Relaxed structures: Sr2RuSnO6

In Sr2RuSnO6, one Ru atom in 4 was replaced by V or Ga. All runs used one cell of 40 atoms, in which the atoms and the lattice relaxed.

V substituting for Ru in Sr2RuSnO6 (I4/m), 1 in 4, spin-polarized, relaxed in PBEsol:
{"group": "I4/m", "cell": {"a": 7.878, "c": 16.138}, "sites": [["O", "4e", 0, 0, 0.1186], ["O", "4e", 0, 0, 0.3773], ["O", "8g", 0, 0.5, 0.127], ["O", "8h", 0.0409, 0.7609, 0], ["O", "8h", 0.0554, 0.7521, 0.5], ["O", "16i", 0.0565, 0.253, 0.2487], ["Ru", "2b", 0, 0, 0.5], ["Ru", "4d", 0, 0.5, 0.25], ["Sn", "4c", 0, 0.5, 0], ["Sn", "4e", 0, 0, 0.2487], ["Sr", "16i", 0.2485, 0.2513, 0.3753], ["V", "2a", 0, 0, 0]]}

Ga substituting for Ru in Sr2RuSnO6 (I4/m), 1 in 4, spin-polarized, relaxed in PBEsol:
{"group": "I4/m", "cell": {"a": 7.881, "c": 16.175}, "sites": [["Ga", "2a", 0, 0, 0], ["O", "4e", 0, 0, 0.1239], ["O", "4e", 0, 0, 0.3773], ["O", "8g", 0, 0.5, 0.1285], ["O", "8h", 0.0436, 0.7517, 0], ["O", "8h", 0.0509, 0.7561, 0.5], ["O", "16i", 0.0565, 0.2553, 0.2509], ["Ru", "2b", 0, 0, 0.5], ["Ru", "4d", 0, 0.5, 0.25], ["Sn", "4c", 0, 0.5, 0], ["Sn", "4e", 0, 0, 0.2498], ["Sr", "16i", 0.2463, 0.7536, 0.1231]]}
